Relaxed structures: Sc4GaN5

In Sc4GaN5, every Sc atom was replaced by Al or In. Each began in the structure of Sc4GaN5, and the atoms and the lattice relaxed within its symmetry.

Sc4GaN5 (R-3m), relaxed in r2SCAN:
{"group": "R-3m", "cell": {"a": 3.154, "c": 38.192}, "sites": [["Ga", "3b", 0, 0, 0.5], ["N", "3a", 0, 0, 0], ["N", "6c", 0, 0, 0.1975], ["N", "6c", 0, 0, 0.4016], ["Sc", "6c", 0, 0, 0.1025], ["Sc", "6c", 0, 0, 0.2992]]}

Sc4GaN5 (R-3m), relaxed in r2SCAN+D3(BJ):
{"group": "R-3m", "cell": {"a": 3.142, "c": 38.042}, "sites": [["Ga", "3b", 0, 0, 0.5], ["N", "3a", 0, 0, 0], ["N", "6c", 0, 0, 0.1975], ["N", "6c", 0, 0, 0.4016], ["Sc", "6c", 0, 0, 0.1025], ["Sc", "6c", 0, 0, 0.2992]]}

Sc4GaN5 (R-3m), relaxed in CAM-B3LYP:
{"group": "R-3m", "cell": {"a": 3.15, "c": 38.183}, "sites": [["Ga", "3b", 0, 0, 0.5], ["N", "3a", 0, 0, 0], ["N", "6c", 0, 0, 0.1976], ["N", "6c", 0, 0, 0.4016], ["Sc", "6c", 0, 0, 0.1025], ["Sc", "6c", 0, 0, 0.2992]]}

Sc4GaN5 (R-3m), relaxed in HSE06:
{"group": "R-3m", "cell": {"a": 3.147, "c": 38.125}, "sites": [["Ga", "3b", 0, 0, 0.5], ["N", "3a", 0, 0, 0], ["N", "6c", 0, 0, 0.1976], ["N", "6c", 0, 0, 0.4015], ["Sc", "6c", 0, 0, 0.1024], ["Sc", "6c", 0, 0, 0.2992]]}

Al4GaN5 (R-3m), relaxed in r2SCAN:
{"group": "R-3m", "cell": {"a": 2.881, "c": 35.315}, "sites": [["Al", "6c", 0, 0, 0.0989], ["Al", "6c", 0, 0, 0.3004], ["Ga", "3b", 0, 0, 0.5], ["N", "3a", 0, 0, 0], ["N", "6c", 0, 0, 0.202], ["N", "6c", 0, 0, 0.3993]]}

Al4GaN5 (R-3m), relaxed in r2SCAN+D3(BJ):
{"group": "R-3m", "cell": {"a": 2.871, "c": 35.184}, "sites": [["Al", "6c", 0, 0, 0.0989], ["Al", "6c", 0, 0, 0.3004], ["Ga", "3b", 0, 0, 0.5], ["N", "3a", 0, 0, 0], ["N", "6c", 0, 0, 0.202], ["N", "6c", 0, 0, 0.3992]]}

Al4GaN5 (R-3m), relaxed in CAM-B3LYP:
{"group": "R-3m", "cell": {"a": 2.872, "c": 35.21}, "sites": [["Al", "6c", 0, 0, 0.0989], ["Al", "6c", 0, 0, 0.3004], ["Ga", "3b", 0, 0, 0.5], ["N", "3a", 0, 0, 0], ["N", "6c", 0, 0, 0.2019], ["N", "6c", 0, 0, 0.3992]]}

Al4GaN5 (R-3m), relaxed in HSE06:
{"group": "R-3m", "cell": {"a": 2.876, "c": 35.249}, "sites": [["Al", "6c", 0, 0, 0.0989], ["Al", "6c", 0, 0, 0.3004], ["Ga", "3b", 0, 0, 0.5], ["N", "3a", 0, 0, 0], ["N", "6c", 0, 0, 0.2019], ["N", "6c", 0, 0, 0.3992]]}

In4GaN5 (R-3m), relaxed in r2SCAN+D3(BJ):
{"group": "R-3m", "cell": {"a": 3.221, "c": 39.536}, "sites": [["Ga", "3b", 0, 0, 0.5], ["In", "6c", 0, 0, 0.1026], ["In", "6c", 0, 0, 0.2991], ["N", "3a", 0, 0, 0], ["N", "6c", 0, 0, 0.1959], ["N", "6c", 0, 0, 0.4017]]}

In4GaN5 (R-3m), relaxed in CAM-B3LYP:
{"group": "R-3m", "cell": {"a": 3.22, "c": 39.534}, "sites": [["Ga", "3b", 0, 0, 0.5], ["In", "6c", 0, 0, 0.1026], ["In", "6c", 0, 0, 0.2992], ["N", "3a", 0, 0, 0], ["N", "6c", 0, 0, 0.1961], ["N", "6c", 0, 0, 0.4017]]}

In4GaN5 (R-3m), relaxed in HSE06:
{"group": "R-3m", "cell": {"a": 3.221, "c": 39.542}, "sites": [["Ga", "3b", 0, 0, 0.5], ["In", "6c", 0, 0, 0.1026], ["In", "6c", 0, 0, 0.2991], ["N", "3a", 0, 0, 0], ["N", "6c", 0, 0, 0.196], ["N", "6c", 0, 0, 0.4017]]}

In4GaN5 (R-3m), held on the lattice of Sc4GaN5, relaxed in r2SCAN:
{"group": "R-3m", "cell": {"a": 3.154, "c": 38.193}, "sites": [["Ga", "3b", 0, 0, 0.5], ["In", "6c", 0, 0, 0.1028], ["In", "6c", 0, 0, 0.2991], ["N", "3a", 0, 0, 0], ["N", "6c", 0, 0, 0.1957], ["N", "6c", 0, 0, 0.4019]]}

In4GaN5 (R-3m), held on the lattice of Sc4GaN5, relaxed in PBEsol:
{"group": "R-3m", "cell": {"a": 3.138, "c": 37.943}, "sites": [["Ga", "3b", 0, 0, 0.5], ["In", "6c", 0, 0, 0.1028], ["In", "6c", 0, 0, 0.2991], ["N", "3a", 0, 0, 0], ["N", "6c", 0, 0, 0.1956], ["N", "6c", 0, 0, 0.4019]]}

In4GaN5 (R-3m), held on the lattice of Sc4GaN5, relaxed in r2SCAN+D3(BJ):
{"group": "R-3m", "cell": {"a": 3.142, "c": 38.042}, "sites": [["Ga", "3b", 0, 0, 0.5], ["In", "6c", 0, 0, 0.1028], ["In", "6c", 0, 0, 0.2991], ["N", "3a", 0, 0, 0], ["N", "6c", 0, 0, 0.1956], ["N", "6c", 0, 0, 0.4019]]}

In4GaN5 (R-3m), held on the lattice of Sc4GaN5, relaxed in CAM-B3LYP:
{"group": "R-3m", "cell": {"a": 3.15, "c": 38.182}, "sites": [["Ga", "3b", 0, 0, 0.5], ["In", "6c", 0, 0, 0.1027], ["In", "6c", 0, 0, 0.2991], ["N", "3a", 0, 0, 0], ["N", "6c", 0, 0, 0.1959], ["N", "6c", 0, 0, 0.4018]]}

In4GaN5 (R-3m), held on the lattice of Sc4GaN5, relaxed in HSE06:
{"group": "R-3m", "cell": {"a": 3.147, "c": 38.125}, "sites": [["Ga", "3b", 0, 0, 0.5], ["In", "6c", 0, 0, 0.1028], ["In", "6c", 0, 0, 0.2991], ["N", "3a", 0, 0, 0], ["N", "6c", 0, 0, 0.1958], ["N", "6c", 0, 0, 0.4018]]}
